Relaxed structures: Mo2Ru3Co3

In Mo2Ru3Co3, one Mo atom in 6 (site 2 of 2) was replaced by Cr, Mn or Nb. All runs used one cell of 24 atoms, in which the atoms and the lattice relaxed.

Mo2Ru3Co3 (P-6m2), relaxed in r2SCAN:
{"group": "P-6m2", "cell": {"a": 5.306, "c": 4.176}, "sites": [["Co", "3k", 0.3367, 0.1683, 0.5], ["Mo", "1d", "1/3", "2/3", 0.5], ["Mo", "1e", "2/3", "1/3", 0], ["Ru", "3j", 0.1615, 0.3231, 0]]}

Mo2Ru3Co3 (P-6m2), relaxed in PBEsol:
{"group": "P-6m2", "cell": {"a": 5.282, "c": 4.161}, "sites": [["Co", "3k", 0.3366, 0.1683, 0.5], ["Mo", "1d", "1/3", "2/3", 0.5], ["Mo", "1e", "2/3", "1/3", 0], ["Ru", "3j", 0.1615, 0.3231, 0]]}

Mo2Ru3Co3 (P-6m2), relaxed in HSE06:
{"group": "P-6m2", "cell": {"a": 5.282, "c": 4.14}, "sites": [["Co", "3k", 0.3299, 0.165, 0.5], ["Mo", "1d", "1/3", "2/3", 0.5], ["Mo", "1e", "2/3", "1/3", 0], ["Ru", "3j", 0.1629, 0.3257, 0]]}

Cr substituting for Mo (site 2 of 2) in Mo2Ru3Co3 (P-6m2), 1 in 6, relaxed in r2SCAN:
{"group": "R32", "cell": {"a": 9.162, "c": 12.447}, "sites": [["Co", "9d", 0, 0.4994, 0], ["Co", "18f", 0.001, 0.4992, 0.6661], ["Cr", "3a", 0, 0, 0], ["Mo", "6c", 0, 0, 0.3329], ["Mo", "9e", 0, 0.3329, 0.5], ["Ru", "9e", 0, 0.8278, 0.5], ["Ru", "18f", 0.0001, 0.8304, 0.8365]]}

Cr substituting for Mo (site 2 of 2) in Mo2Ru3Co3 (P-6m2), 1 in 6, relaxed in PBEsol:
{"group": "R32", "cell": {"a": 9.122, "c": 12.407}, "sites": [["Co", "9d", 0, 0.4994, 0], ["Co", "18f", 0.0012, 0.4993, 0.6661], ["Cr", "3a", 0, 0, 0], ["Mo", "6c", 0, 0, 0.3329], ["Mo", "9e", 0, 0.3329, 0.5], ["Ru", "9e", 0, 0.8278, 0.5], ["Ru", "18f", 0.0002, 0.8304, 0.8364]]}

Cr substituting for Mo (site 2 of 2) in Mo2Ru3Co3 (P-6m2), 1 in 6, relaxed in HSE06:
{"group": "R32", "cell": {"a": 9.125, "c": 12.331}, "sites": [["Co", "9d", 0, 0.5025, 0], ["Co", "18f", 0.0001, 0.5014, 0.6659], ["Cr", "3a", 0, 0, 0], ["Mo", "6c", 0, 0, 0.3329], ["Mo", "9e", 0, 0.3331, 0.5], ["Ru", "9e", 0, 0.8293, 0.5], ["Ru", "18f", 0.0002, 0.8317, 0.1633]]}

Mn substituting for Mo (site 2 of 2) in Mo2Ru3Co3 (P-6m2), 1 in 6, relaxed in r2SCAN:
{"group": "R32", "cell": {"a": 9.158, "c": 12.425}, "sites": [["Co", "9d", 0, 0.4998, 0], ["Co", "18f", 0.0008, 0.4999, 0.6658], ["Mn", "3a", 0, 0, 0], ["Mo", "6c", 0, 0, 0.3338], ["Mo", "9e", 0, 0.3327, 0.5], ["Ru", "9e", 0, 0.8277, 0.5], ["Ru", "18f", 0.0002, 0.8314, 0.8376]]}

Mn substituting for Mo (site 2 of 2) in Mo2Ru3Co3 (P-6m2), 1 in 6, relaxed in PBEsol:
{"group": "R32", "cell": {"a": 9.118, "c": 12.383}, "sites": [["Co", "9d", 0, 0.4997, 0], ["Co", "18f", 0.001, 0.4998, 0.6658], ["Mn", "3a", 0, 0, 0], ["Mo", "6c", 0, 0, 0.3337], ["Mo", "9e", 0, 0.3327, 0.5], ["Ru", "9e", 0, 0.8276, 0.5], ["Ru", "18f", 0.0003, 0.8313, 0.8374]]}

Mn substituting for Mo (site 2 of 2) in Mo2Ru3Co3 (P-6m2), 1 in 6, relaxed in HSE06:
{"group": "R32", "cell": {"a": 9.122, "c": 12.306}, "sites": [["Co", "9d", 0, 0.5027, 0], ["Co", "18f", 0, 0.5015, 0.6656], ["Mn", "3a", 0, 0, 0], ["Mo", "6c", 0, 0, 0.3339], ["Mo", "9e", 0, 0.3329, 0.5], ["Ru", "9e", 0, 0.8293, 0.5], ["Ru", "18f", 0.0001, 0.8327, 0.1622]]}

Nb substituting for Mo (site 2 of 2) in Mo2Ru3Co3 (P-6m2), 1 in 6, relaxed in r2SCAN:
{"group": "R32", "cell": {"a": 9.205, "c": 12.574}, "sites": [["Co", "9d", 0, 0.4984, 0], ["Co", "18f", 0.0019, 0.4991, 0.3329], ["Mo", "6c", 0, 0, 0.3328], ["Mo", "9e", 0, 0.3339, 0.5], ["Nb", "3a", 0, 0, 0], ["Ru", "9e", 0, 0.8287, 0.5], ["Ru", "18f", 0.0003, 0.8272, 0.1685]]}

Nb substituting for Mo (site 2 of 2) in Mo2Ru3Co3 (P-6m2), 1 in 6, relaxed in PBEsol:
{"group": "R32", "cell": {"a": 9.163, "c": 12.531}, "sites": [["Co", "9d", 0, 0.4984, 0], ["Co", "18f", 0.002, 0.4991, 0.3329], ["Mo", "6c", 0, 0, 0.3328], ["Mo", "9e", 0, 0.3339, 0.5], ["Nb", "3a", 0, 0, 0], ["Ru", "9e", 0, 0.8287, 0.5], ["Ru", "18f", 0.0003, 0.8273, 0.1684]]}

Nb substituting for Mo (site 2 of 2) in Mo2Ru3Co3 (P-6m2), 1 in 6, relaxed in HSE06:
{"group": "R32", "cell": {"a": 9.144, "c": 12.499}, "sites": [["Co", "9d", 0, 0.4987, 0], ["Co", "18f", 0.0014, 0.499, 0.3329], ["Mo", "6c", 0, 0, 0.3329], ["Mo", "9e", 0, 0.3337, 0.5], ["Nb", "3a", 0, 0, 0], ["Ru", "9e", 0, 0.8291, 0.5], ["Ru", "18f", 0.0001, 0.8278, 0.1687]]}
